Relaxed structures: ZrTi2Nb2N5

In ZrTi2Nb2N5, every Ti atom was replaced by Si or Hf. Each began in the structure of ZrTi2Nb2N5, and the atoms and the lattice relaxed within its symmetry.

ZrHf2Nb2N5 (R3m), held on the lattice of ZrTi2Nb2N5, relaxed in PBE (VASP):
{"group": "R3m", "cell": {"a": 3.097, "c": 38.208}, "sites": [["Hf", "3a", 0, 0, 0.1997], ["Hf", "3a", 0, 0, 0.7983], ["N", "3a", 0, 0, 0.099], ["N", "3a", 0, 0, 0.3026], ["N", "3a", 0, 0, 0.4989], ["N", "3a", 0, 0, 0.7002], ["N", "3a", 0, 0, 0.8995], ["Nb", "3a", 0, 0, 0.0008], ["Nb", "3a", 0, 0, 0.3996], ["Zr", "3a", 0, 0, 0.6014]]}
